Crystal record: CdZn3S2Te2 (P3m1)

The starting structure is that of ZnS (P6_3mc), with 1/2 of the S replaced by Te and 1/4 of the Zn replaced by Cd in one ordered arrangement.

The geometry is from HSE06 (our DFT code, 420 eV cutoff) under symmetry constraints. Single-point runs followed with r2SCAN+SOC (our DFT code). Values from r2SCAN (our DFT code) follow a separate relaxation.

Computing times, on virtual CPUs of a shared AMD EPYC server
Method | k-points | One run
HSE06 (our DFT code) | 7×7×2 | 72 s on 2 CPUs
HSE06 (VASP) | 5×5×2 | not given
r2SCAN (our DFT code) | 7×7×2 | 38 s on 1 CPU
MGGAC (VASP) | 7×7×2 | not given
r2SCAN+SOC (our DFT code) | 7×7×2 | 61 s on 1 CPU
HISS+SOC (our DFT code) | 4×4×1 | 3.1 min on 2 CPUs
One run is the wall time to compute the 8-atom cell from scratch, at fixed geometry with those k-points, plus any analysis of its bands, orbitals and charges, which differs between methods. Semilocal runs correct the energies, forces and stresses of HSE06 (VASP) for a coarse k-mesh, and a single run's time leaves them out.

The formation energy's elemental references include the S8 molecule.

data_CdZn3S2Te2
_symmetry_space_group_name_H-M 'P3m1'
_symmetry_Int_Tables_number 156
_cell_length_a 4.181
_cell_length_b 4.181
_cell_length_c 13.63
_cell_angle_alpha 90
_cell_angle_beta 90
_cell_angle_gamma 120
loop_
_atom_site_label
_atom_site_fract_x
_atom_site_fract_y
_atom_site_fract_z
S1 0 0 0.9374
S2 0.3333 0.6667 0.6887
Zn1 0.6667 0.3333 0.2504
Zn2 0.3333 0.6667 0.5172
Zn3 0.3333 0.6667 0.9835
Cd1 0 0 0.75
Te1 0.6667 0.3333 0.4445
Te2 0.3333 0.6667 0.1783

At 0 K, PBEsol in our DFT code finds no imaginary vibration at the zone centre.

Band gap (eV): HSE06 gives 1.27, r2SCAN gives 0.83, r2SCAN+SOC gives 0.54
Formation energy (eV/atom): HSE06 gives −0.698, r2SCAN gives −0.685
Volume per atom (Å³): HSE06 gives 25.79, r2SCAN gives 25.46
Harmonic-mean electron mass (m_e): r2SCAN gives 0.152, r2SCAN+SOC gives 0.142

In HSE06 the gap is direct; the valence edge is mainly Te p; the conduction edge is mainly Zn s and S s. LDA in the program Quantum ESPRESSO disagrees on the band gap, giving 0.17 eV.